Relaxed structures: Li4Sr

One point defect at a time was put into Li4Sr: Li vacancy (next to 12 Li); Sr vacancy; H interstitial. The perfect cell has 30 atoms. Its lattice was held, and the atoms relaxed.

A neutral Li vacancy (next to 12 Li) in Li4Sr (P63/mmc), 30-atom cell, relaxed in PBE (GPAW):
{"group": "P-3m1", "cell": {"a": 10.572, "c": 8.512}, "sites": [["Li", "1b", 0, 0, 0.5], ["Li", "2d", "1/3", "2/3", 0.5893], ["Li", "2d", "1/3", "2/3", 0.9234], ["Li", "6i", 0.0958, 0.1916, 0.2161], ["Li", "6i", 0.1628, 0.3256, 0.5583], ["Li", "6i", 0.1746, 0.3492, 0.9237], ["Sr", "6i", 0.0591, 0.5296, 0.2507]]}

A neutral Sr vacancy in Li4Sr (P63/mmc), 30-atom cell, relaxed in PBE (GPAW):
{"group": "Amm2", "cell": {"a": 8.512, "b": 10.572, "c": 18.311}, "sites": [["Li", "2a", 0, 0, 0.1032], ["Li", "2b", 0.5, 0, 0.8974], ["Li", "4c", 0.1649, 0, 0.6657], ["Li", "4c", 0.1858, 0, 0.8321], ["Li", "4c", 0.252, 0, 0.0001], ["Li", "4c", 0.3188, 0, 0.1663], ["Li", "4c", 0.332, 0, 0.33], ["Li", "4d", 0, 0.1549, 0.9478], ["Li", "4e", 0.5, 0.1591, 0.0517], ["Li", "8f", 0.1768, 0.2485, 0.0847], ["Li", "8f", 0.3187, 0.2424, 0.418], ["Sr", "2a", 0, 0, 0.4705], ["Sr", "4d", 0, 0.2073, 0.2651], ["Sr", "4e", 0.5, 0.2059, 0.7355]]}

A neutral H interstitial in Li4Sr (P63/mmc), 30-atom cell, relaxed in PBE (GPAW):
{"group": "P3m1", "cell": {"a": 10.572, "c": 8.512}, "sites": [["H", "1b", "1/3", "2/3", 0.3202], ["Li", "1a", 0, 0, 0.5075], ["Li", "1a", 0, 0, 0.9998], ["Li", "1b", "1/3", "2/3", 0.5362], ["Li", "1b", "1/3", "2/3", 0.8726], ["Li", "1c", "2/3", "1/3", 0.0819], ["Li", "1c", "2/3", "1/3", 0.4143], ["Li", "3d", 0.1016, 0.2033, 0.2543], ["Li", "3d", 0.1653, 0.3305, 0.5748], ["Li", "3d", 0.167, 0.334, 0.9358], ["Li", "3d", 0.2085, 0.1043, 0.754], ["Li", "3d", 0.3367, 0.1683, 0.0707], ["Li", "3d", 0.3369, 0.1685, 0.4326], ["Sr", "3d", 0.0719, 0.536, 0.2463], ["Sr", "3d", 0.5292, 0.0584, 0.7492]]}
